Relaxed structures: Mo3Al2C

In Mo3Al2C, one Al atom in 16 was replaced by Zn or Sn. All runs used one cell of 48 atoms, in which the atoms and the lattice relaxed.

Mo3Al2C (P4132), relaxed in r2SCAN+rVV10:
{"group": "P4_132", "cell": {"a": 6.841}, "sites": [["Al", "8c", 0.0666, 0.0666, 0.0666], ["C", "4a", 0.125, 0.625, 0.875], ["Mo", "12d", 0.0486, 0.875, 0.7014]]}

Zn substituting for Al in Mo3Al2C (P4132), 1 in 16, relaxed in r2SCAN (doubtful: the cells may differ in a second way, such as a distortion that only some of them made, so their differences needn't come from the stated change):
{"group": "R3", "cell": {"a": 9.697, "c": 23.701}, "sites": [["Al", "3a", 0, 0, 0.34], ["Al", "3a", 0, 0, 0.5318], ["Al", "3a", 0, 0, 0.8403], ["Al", "9b", 0.0447, 0.4529, 0.9883], ["Al", "9b", 0.0453, 0.454, 0.4873], ["Al", "9b", 0.1217, 0.3785, 0.2187], ["Al", "9b", 0.1271, 0.3859, 0.7182], ["C", "3a", 0, 0, 0.1877], ["C", "3a", 0, 0, 0.6886], ["C", "9b", 0.0875, 0.6707, 0.6088], ["C", "9b", 0.0883, 0.6709, 0.1086], ["Mo", "9b", 0.0089, 0.1767, 0.4341], ["Mo", "9b", 0.0095, 0.1756, 0.9343], ["Mo", "9b", 0.0549, 0.8625, 0.1295], ["Mo", "9b", 0.0553, 0.8633, 0.6293], ["Mo", "9b", 0.0948, 0.7515, 0.5228], ["Mo", "9b", 0.0964, 0.748, 0.0223], ["Mo", "9b", 0.191, 0.1408, 0.7459], ["Mo", "9b", 0.1917, 0.137, 0.2452], ["Zn", "3a", 0, 0, 0.0317]]}

Zn substituting for Al in Mo3Al2C (P4132), 1 in 16, relaxed in PBEsol (doubtful: the cells may differ in a second way, such as a distortion that only some of them made, so their differences needn't come from the stated change):
{"group": "R3", "cell": {"a": 9.653, "c": 23.6}, "sites": [["Al", "3a", 0, 0, 0.3401], ["Al", "3a", 0, 0, 0.5314], ["Al", "3a", 0, 0, 0.8406], ["Al", "9b", 0.0436, 0.4529, 0.9886], ["Al", "9b", 0.0449, 0.454, 0.4874], ["Al", "9b", 0.1225, 0.3781, 0.2187], ["Al", "9b", 0.1281, 0.3861, 0.7181], ["C", "3a", 0, 0, 0.1875], ["C", "3a", 0, 0, 0.6889], ["C", "9b", 0.0866, 0.6702, 0.6081], ["C", "9b", 0.0879, 0.6706, 0.108], ["Mo", "9b", 0.0076, 0.176, 0.4343], ["Mo", "9b", 0.008, 0.175, 0.9349], ["Mo", "9b", 0.0546, 0.8622, 0.1298], ["Mo", "9b", 0.0564, 0.8645, 0.6299], ["Mo", "9b", 0.0939, 0.7517, 0.5227], ["Mo", "9b", 0.0959, 0.7481, 0.022], ["Mo", "9b", 0.1912, 0.1416, 0.746], ["Mo", "9b", 0.192, 0.1361, 0.2449], ["Zn", "3a", 0, 0, 0.0314]]}

Zn substituting for Al in Mo3Al2C (P4132), 1 in 16, relaxed in r2SCAN+rVV10 (doubtful: the cells may differ in a second way, such as a distortion that only some of them made, so their differences needn't come from the stated change):
{"group": "R3", "cell": {"a": 9.681, "c": 23.656}, "sites": [["Al", "3a", 0, 0, 0.3401], ["Al", "3a", 0, 0, 0.5316], ["Al", "3a", 0, 0, 0.8404], ["Al", "9b", 0.0445, 0.4529, 0.9883], ["Al", "9b", 0.0452, 0.4539, 0.4873], ["Al", "9b", 0.1219, 0.3785, 0.2187], ["Al", "9b", 0.1273, 0.3859, 0.7181], ["C", "3a", 0, 0, 0.1878], ["C", "3a", 0, 0, 0.6886], ["C", "9b", 0.0875, 0.6707, 0.6088], ["C", "9b", 0.0883, 0.6709, 0.1086], ["Mo", "9b", 0.0088, 0.1767, 0.434], ["Mo", "9b", 0.0094, 0.1756, 0.9344], ["Mo", "9b", 0.0547, 0.8624, 0.1295], ["Mo", "9b", 0.0552, 0.8633, 0.6294], ["Mo", "9b", 0.0948, 0.7515, 0.5228], ["Mo", "9b", 0.0964, 0.7483, 0.0223], ["Mo", "9b", 0.1911, 0.1407, 0.7459], ["Mo", "9b", 0.1917, 0.1371, 0.2452], ["Zn", "3a", 0, 0, 0.0316]]}

Zn substituting for Al in Mo3Al2C (P4132), 1 in 16, relaxed in HSE06 (doubtful: the cells may differ in a second way, such as a distortion that only some of them made, so their differences needn't come from the stated change):
{"group": "R3", "cell": {"a": 9.657, "c": 23.559}, "sites": [["Al", "3a", 0, 0, 0.3399], ["Al", "3a", 0, 0, 0.5305], ["Al", "3a", 0, 0, 0.8398], ["Al", "9b", 0.0448, 0.453, 0.9881], ["Al", "9b", 0.0453, 0.4537, 0.4871], ["Al", "9b", 0.1224, 0.3787, 0.2183], ["Al", "9b", 0.1275, 0.3856, 0.7178], ["C", "3a", 0, 0, 0.188], ["C", "3a", 0, 0, 0.6889], ["C", "9b", 0.0886, 0.6714, 0.6099], ["C", "9b", 0.0899, 0.6719, 0.1098], ["Mo", "9b", 0.011, 0.1775, 0.433], ["Mo", "9b", 0.0119, 0.1758, 0.9335], ["Mo", "9b", 0.0523, 0.8603, 0.1292], ["Mo", "9b", 0.0524, 0.8612, 0.6288], ["Mo", "9b", 0.0958, 0.7513, 0.5236], ["Mo", "9b", 0.0978, 0.7482, 0.0231], ["Mo", "9b", 0.1898, 0.7144, 0.4129], ["Mo", "9b", 0.1918, 0.1382, 0.2455], ["Zn", "3a", 0, 0, 0.0311]]}

Zn substituting for Al in Mo3Al2C (P4132), 1 in 16, relaxed in HISS (doubtful: the cells may differ in a second way, such as a distortion that only some of them made, so their differences needn't come from the stated change):
{"group": "R3", "cell": {"a": 9.622, "c": 23.466}, "sites": [["Al", "3a", 0, 0, 0.34], ["Al", "3a", 0, 0, 0.53], ["Al", "3a", 0, 0, 0.8399], ["Al", "9b", 0.0448, 0.4533, 0.9881], ["Al", "9b", 0.0452, 0.4537, 0.4871], ["Al", "9b", 0.1223, 0.3786, 0.2182], ["Al", "9b", 0.1274, 0.3852, 0.7176], ["C", "3a", 0, 0, 0.1879], ["C", "3a", 0, 0, 0.6887], ["C", "9b", 0.0886, 0.6715, 0.6104], ["C", "9b", 0.0903, 0.6724, 0.1104], ["Mo", "9b", 0.0123, 0.1783, 0.4326], ["Mo", "9b", 0.0128, 0.1758, 0.9333], ["Mo", "9b", 0.0522, 0.8612, 0.6283], ["Mo", "9b", 0.0525, 0.8606, 0.1288], ["Mo", "9b", 0.0958, 0.7517, 0.5241], ["Mo", "9b", 0.098, 0.7489, 0.0236], ["Mo", "9b", 0.1905, 0.7154, 0.413], ["Mo", "9b", 0.1922, 0.1376, 0.2455], ["Zn", "3a", 0, 0, 0.031]]}

Sn substituting for Al in Mo3Al2C (P4132), 1 in 16, relaxed in r2SCAN (doubtful: the cells may differ in a second way, such as a distortion that only some of them made, so their differences needn't come from the stated change):
{"group": "R3", "cell": {"a": 9.73, "c": 23.766}, "sites": [["Al", "3a", 0, 0, 0.3402], ["Al", "3a", 0, 0, 0.5322], ["Al", "3a", 0, 0, 0.8401], ["Al", "9b", 0.0462, 0.4549, 0.4884], ["Al", "9b", 0.0465, 0.4547, 0.9874], ["Al", "9b", 0.1143, 0.3699, 0.7197], ["Al", "9b", 0.1232, 0.3789, 0.2183], ["C", "3a", 0, 0, 0.1869], ["C", "3a", 0, 0, 0.6891], ["C", "9b", 0.0877, 0.6721, 0.6087], ["C", "9b", 0.0885, 0.6699, 0.1085], ["Mo", "9b", 0.0078, 0.1757, 0.4345], ["Mo", "9b", 0.0118, 0.1793, 0.9325], ["Mo", "9b", 0.0507, 0.8579, 0.1294], ["Mo", "9b", 0.0586, 0.8659, 0.6301], ["Mo", "9b", 0.0958, 0.7535, 0.523], ["Mo", "9b", 0.0978, 0.7437, 0.022], ["Mo", "9b", 0.1907, 0.1381, 0.2451], ["Mo", "9b", 0.1914, 0.1412, 0.7462], ["Sn", "3a", 0, 0, 0.0303]]}

Sn substituting for Al in Mo3Al2C (P4132), 1 in 16, relaxed in PBEsol (doubtful: the cells may differ in a second way, such as a distortion that only some of them made, so their differences needn't come from the stated change):
{"group": "R3", "cell": {"a": 9.681, "c": 23.657}, "sites": [["Al", "3a", 0, 0, 0.3403], ["Al", "3a", 0, 0, 0.5319], ["Al", "3a", 0, 0, 0.8403], ["Al", "9b", 0.0456, 0.4551, 0.4886], ["Al", "9b", 0.0458, 0.4549, 0.9875], ["Al", "9b", 0.1148, 0.3694, 0.7196], ["Al", "9b", 0.1238, 0.3786, 0.2182], ["C", "3a", 0, 0, 0.187], ["C", "3a", 0, 0, 0.689], ["C", "9b", 0.0875, 0.6719, 0.6083], ["C", "9b", 0.0879, 0.6694, 0.1082], ["Mo", "9b", 0.0068, 0.1752, 0.4348], ["Mo", "9b", 0.0106, 0.1788, 0.9328], ["Mo", "9b", 0.051, 0.8583, 0.1295], ["Mo", "9b", 0.0591, 0.8664, 0.6303], ["Mo", "9b", 0.0951, 0.7532, 0.5229], ["Mo", "9b", 0.097, 0.744, 0.0219], ["Mo", "9b", 0.191, 0.1385, 0.2451], ["Mo", "9b", 0.1918, 0.1407, 0.7461], ["Sn", "3a", 0, 0, 0.0302]]}

Sn substituting for Al in Mo3Al2C (P4132), 1 in 16, relaxed in r2SCAN+rVV10 (doubtful: the cells may differ in a second way, such as a distortion that only some of them made, so their differences needn't come from the stated change):
{"group": "R3", "cell": {"a": 9.711, "c": 23.725}, "sites": [["Al", "3a", 0, 0, 0.3402], ["Al", "3a", 0, 0, 0.532], ["Al", "3a", 0, 0, 0.8402], ["Al", "9b", 0.0459, 0.4548, 0.4884], ["Al", "9b", 0.0463, 0.4548, 0.9875], ["Al", "9b", 0.1146, 0.3698, 0.7196], ["Al", "9b", 0.1233, 0.3789, 0.2183], ["C", "3a", 0, 0, 0.187], ["C", "3a", 0, 0, 0.689], ["C", "9b", 0.0877, 0.672, 0.6086], ["C", "9b", 0.0885, 0.67, 0.1085], ["Mo", "9b", 0.0078, 0.1759, 0.4344], ["Mo", "9b", 0.0115, 0.1792, 0.9325], ["Mo", "9b", 0.0511, 0.8584, 0.1294], ["Mo", "9b", 0.0584, 0.8659, 0.63], ["Mo", "9b", 0.0958, 0.7534, 0.523], ["Mo", "9b", 0.0977, 0.7442, 0.022], ["Mo", "9b", 0.1908, 0.138, 0.2452], ["Mo", "9b", 0.1915, 0.1407, 0.7462], ["Sn", "3a", 0, 0, 0.0303]]}

Sn substituting for Al in Mo3Al2C (P4132), 1 in 16, relaxed in HSE06 (doubtful: the cells may differ in a second way, such as a distortion that only some of them made, so their differences needn't come from the stated change):
{"group": "R3", "cell": {"a": 9.686, "c": 23.611}, "sites": [["Al", "3a", 0, 0, 0.3401], ["Al", "3a", 0, 0, 0.5309], ["Al", "3a", 0, 0, 0.84], ["Al", "9b", 0.0462, 0.4553, 0.4883], ["Al", "9b", 0.0466, 0.455, 0.9873], ["Al", "9b", 0.1149, 0.3694, 0.7193], ["Al", "9b", 0.1239, 0.3789, 0.2179], ["C", "3a", 0, 0, 0.1872], ["C", "3a", 0, 0, 0.6893], ["C", "9b", 0.0887, 0.6725, 0.6094], ["C", "9b", 0.0898, 0.6709, 0.1095], ["Mo", "9b", 0.0095, 0.1766, 0.4335], ["Mo", "9b", 0.0132, 0.1794, 0.932], ["Mo", "9b", 0.0488, 0.8563, 0.1291], ["Mo", "9b", 0.0554, 0.8638, 0.6295], ["Mo", "9b", 0.0976, 0.7542, 0.5236], ["Mo", "9b", 0.0989, 0.7443, 0.0226], ["Mo", "9b", 0.1902, 0.7151, 0.4133], ["Mo", "9b", 0.1908, 0.1399, 0.2454], ["Sn", "3a", 0, 0, 0.03]]}

Sn substituting for Al in Mo3Al2C (P4132), 1 in 16, relaxed in HISS (doubtful: the cells may differ in a second way, such as a distortion that only some of them made, so their differences needn't come from the stated change):
{"group": "R3", "cell": {"a": 9.653, "c": 23.522}, "sites": [["Al", "3a", 0, 0, 0.3401], ["Al", "3a", 0, 0, 0.5303], ["Al", "3a", 0, 0, 0.84], ["Al", "9b", 0.0459, 0.4551, 0.4882], ["Al", "9b", 0.0466, 0.4552, 0.9873], ["Al", "9b", 0.1153, 0.3693, 0.7191], ["Al", "9b", 0.1238, 0.3788, 0.2178], ["C", "3a", 0, 0, 0.1874], ["C", "3a", 0, 0, 0.6891], ["C", "9b", 0.089, 0.6725, 0.6099], ["C", "9b", 0.0905, 0.6717, 0.1102], ["Mo", "9b", 0.0115, 0.1776, 0.4328], ["Mo", "9b", 0.0141, 0.1801, 0.9316], ["Mo", "9b", 0.0498, 0.8571, 0.1289], ["Mo", "9b", 0.054, 0.8627, 0.6289], ["Mo", "9b", 0.0981, 0.754, 0.524], ["Mo", "9b", 0.0989, 0.7457, 0.0233], ["Mo", "9b", 0.1906, 0.7156, 0.4134], ["Mo", "9b", 0.191, 0.1394, 0.2458], ["Sn", "3a", 0, 0, 0.0296]]}
